CsRbPb2Cl6 (P4/mmm)

The starting structure is that of CsPbCl3 (Pm-3m), with 1/2 of the Cs replaced by Rb in one ordered arrangement.

We optimised the atoms and lattice with plane-wave PBEsol in GPAW, keeping the symmetry. We then ran r2SCAN (VASP) and PBE+D3(BJ) (VASP) on the result. For comparison we relaxed it with the machine-learned potential PET-MAD-S 1.6.

Computing times, on virtual CPUs of a shared server
Method | k-points | One run
PBEsol (GPAW) | 5×5×3 | 2.8 min on 2 CPUs
PBE+D3(BJ) (VASP) | 5×5×3 | not given
r2SCAN (VASP) | 5×5×3 | not given
PET-MAD-S 1.6 | n/a | under 1 s on 1 CPU
One run is the wall time to compute the 10-atom cell from scratch, at fixed geometry with those k-points, plus any analysis of its bands, orbitals and charges, which differs between methods.

A machine-learned potential finds that this structure, once disturbed, distorts and gains at least 30 meV per atom. Spin-orbit coupling is left out of the properties listed below, though the crystal holds Pb.

The crystal is tetragonal (P4/mmm). Its primitive cell in extended XYZ format, in Å:
10
Lattice="5.599 0 0 0 5.599 0 0 0 11.2079" pbc="T T T"
Cl 0 2.8 2.755
Cl 2.8 0 2.755
Cl 2.8 2.8 0
Cl 0 2.8 8.453
Cl 2.8 0 8.453
Cl 2.8 2.8 5.604
Rb 0 0 0
Cs 0 0 5.604
Pb 2.8 2.8 2.791
Pb 2.8 2.8 8.417

Pb has 6 Cl at 2.79 to 2.81 Å.

At 0 K, PET-MAD-S 1.6 finds it unstable, with imaginary vibration at the zone centre (down to 33i cm⁻¹).

Property | Method and value
Band gap (eV) | PBEsol gives 1.75, r2SCAN gives 2.32, PBE+D3(BJ) gives 1.95
Formation energy (eV/atom) | PBEsol gives −1.525, PET-MAD-S 1.6 gives −1.751
Volume per atom (Å³) | PBEsol gives 35.14, PET-MAD-S 1.6 gives 36.30
Harmonic-mean electron mass (m_e) | PBEsol gives 0.247, PBE+D3(BJ) gives 0.261
Harmonic-mean hole mass (m_e) | PBEsol gives 0.17, PBE+D3(BJ) gives 0.18

In PBEsol the gap is direct; the valence edge is mainly Cl p and Pb s; the conduction edge is mainly Pb p.